Relaxed structures: SnS2

In SnS2, every Sn atom was replaced by Zr, Pt or Pb. Each began in the structure of SnS2, and the atoms and the lattice relaxed within its symmetry.

SnS2 (P63mc), relaxed in LDA (VASP):
{"group": "P6_3mc", "cell": {"a": 3.638, "c": 11.445}, "sites": [["S", "2a", 0, 0, 0.1287], ["S", "2b", "1/3", "2/3", 0.3714], ["Sn", "2b", "1/3", "2/3", 0.9999]]}

SnS2 (P63mc), relaxed in r2SCAN+D3(BJ)+SOC (our DFT code):
{"group": "P6_3mc", "cell": {"a": 3.658, "c": 11.918}, "sites": [["S", "2a", 0, 0, 0.1227], ["S", "2b", "1/3", "2/3", 0.3774], ["Sn", "2b", "1/3", "2/3", 0]]}

PtS2 (P63mc), relaxed in rVV10 (our DFT code):
{"group": "P6_3mc", "cell": {"a": 3.607, "c": 10.558}, "sites": [["Pt", "2b", "1/3", "2/3", 0.9998], ["S", "2a", 0, 0, 0.1189], ["S", "2b", "1/3", "2/3", 0.3813]]}

PtS2 (P63mc), relaxed in LDA (VASP):
{"group": "P6_3mc", "cell": {"a": 3.535, "c": 10.072}, "sites": [["Pt", "2b", "1/3", "2/3", 0.9998], ["S", "2a", 0, 0, 0.12], ["S", "2b", "1/3", "2/3", 0.3802]]}

PtS2 (P63mc), relaxed in r2SCAN+D3(BJ)+SOC (our DFT code):
{"group": "P6_3mc", "cell": {"a": 3.535, "c": 10.652}, "sites": [["Pt", "2b", "1/3", "2/3", 0.9999], ["S", "2a", 0, 0, 0.1161], ["S", "2b", "1/3", "2/3", 0.3841]]}

PbS2 (P63mc), relaxed in r2SCAN+D3(BJ) (our DFT code):
{"group": "P6_3mc", "cell": {"a": 3.821, "c": 11.503}, "sites": [["Pb", "2b", "1/3", "2/3", 0.9998], ["S", "2a", 0, 0, 0.133], ["S", "2b", "1/3", "2/3", 0.3672]]}

PbS2 (P63mc), relaxed in rVV10 (our DFT code) (doubtful: it relaxed to a cell whose proportions differ from the given one's by over 8%):
{"group": "P6_3mc", "cell": {"a": 3.956, "c": 10.886}, "sites": [["Pb", "2b", "1/3", "2/3", 0.9989], ["S", "2a", 0, 0, 0.1456], ["S", "2b", "1/3", "2/3", 0.3555]]}

ZrS2 (P63mc), held on the lattice of SnS2, relaxed in r2SCAN+D3(BJ) (our DFT code):
{"group": "P6_3mc", "cell": {"a": 3.66, "c": 11.921}, "sites": [["S", "2a", 0, 0, 0.1214], ["S", "2b", "1/3", "2/3", 0.3787], ["Zr", "2b", "1/3", "2/3", 0]]}

ZrS2 (P63mc), held on the lattice of SnS2, relaxed in rVV10 (our DFT code):
{"group": "P6_3mc", "cell": {"a": 3.74, "c": 11.726}, "sites": [["S", "2a", 0, 0, 0.1229], ["S", "2b", "1/3", "2/3", 0.3771], ["Zr", "2b", "1/3", "2/3", 0]]}
